Relaxed structures: SrCaZn2Sn2

In SrCaZn2Sn2, one Sr atom in 4 was replaced by Sc or Ba. All runs used one cell of 24 atoms, in which the atoms and the lattice relaxed.

Sc substituting for Sr in SrCaZn2Sn2 (P3m1), 1 in 4, relaxed in PBEsol:
24
Lattice="-4.6523 -0.0015 -7.4762 4.6523 -0.0015 -7.4762 4.6523 -8.0651 -0.0016" pbc="T T T"
Ca 4.652 -8.058 -11.265
Ca 2.307 -4.053 -11.242
Sn 0 -5.408 -9.615
Sn 4.652 -5.391 -9.591
Sn -2.344 -1.325 -9.613
Sn 2.344 -1.325 -9.613
Zn 0 -2.693 -9.042
Zn 4.652 -2.623 -9.017
Zn 2.259 -6.758 -8.943
Zn 7.045 -6.758 -8.943
Sr -2.322 -4.015 -7.485
Sr 2.322 -4.015 -7.485
Sr 0 -0.023 -7.485
Sn 2.22 -6.779 -5.851
Sn 7.084 -6.779 -5.851
Sn 4.652 -2.574 -5.804
Sn 0 -2.694 -5.737
Zn 4.652 -5.387 -5.283
Zn 0 -5.367 -5.119
Zn -2.31 -1.344 -5.129
Zn 2.31 -1.344 -5.129
Ca 4.652 -8.035 -3.774
Ca 2.345 -4.052 -3.765
Sc 0 -0.019 -0.097

Sc substituting for Sr in SrCaZn2Sn2 (P3m1), 1 in 4, relaxed in HSE06 (doubtful: the cells may differ in a second way, such as a distortion that only some of them made, so their differences needn't come from the stated change):
24
Lattice="-4.7082 -0.0022 -7.6553 4.7082 -0.0022 -7.6553 4.7082 -8.1632 -0.0023" pbc="T T T"
Ca 4.708 -8.152 -11.524
Ca 2.337 -4.109 -11.5
Sn 0 -5.477 -9.842
Sn 4.708 -5.46 -9.812
Sn -2.376 -1.338 -9.839
Sn 2.376 -1.338 -9.839
Zn 0 -2.726 -9.282
Zn 4.708 -2.664 -9.27
Zn 2.289 -6.837 -9.165
Zn 7.128 -6.837 -9.165
Sr -2.347 -4.056 -7.655
Sr 2.347 -4.056 -7.655
Sr 0 -0.033 -7.655
Sn 2.241 -6.865 -6
Sn 7.175 -6.865 -6
Sn 0 -2.727 -5.869
Sn 4.708 -2.6 -5.935
Zn 4.708 -5.452 -5.454
Zn 0 -5.432 -5.25
Zn -2.336 -1.361 -5.249
Zn 2.336 -1.361 -5.249
Ca 4.708 -8.127 -3.855
Ca 2.371 -4.107 -3.844
Sc 0 -0.028 -0.069

Ba substituting for Sr in SrCaZn2Sn2 (P3m1), 1 in 4, relaxed in PBEsol:
24
Lattice="-4.6523 -0.0028 -7.977 4.6523 -0.0028 -7.977 4.6523 -8.0599 -0.0028" pbc="T T T"
Ca 2.333 -4.011 -11.986
Ca 0 -0.026 -11.978
Sn 4.652 -5.366 -10.302
Sn 0 -5.348 -10.287
Sn -2.317 -1.366 -10.276
Sn 2.317 -1.366 -10.276
Zn 2.336 -6.718 -10.009
Zn 6.969 -6.718 -10.009
Zn 0 -2.682 -9.781
Zn 4.652 -2.703 -9.816
Sr 4.652 -8.013 -7.969
Sr 2.332 -4.077 -7.966
Sr 6.973 -4.077 -7.966
Ba 0 -8.021 -7.944
Sn 0 -2.684 -6.081
Sn 4.652 -2.723 -6.05
Sn 2.357 -6.705 -5.955
Sn 6.947 -6.705 -5.955
Zn -2.327 -1.352 -5.457
Zn 2.327 -1.352 -5.457
Zn 0 -5.369 -5.435
Zn 4.652 -5.367 -5.356
Ca 2.319 -4.008 -4.009
Ca 0 -0.029 -3.993
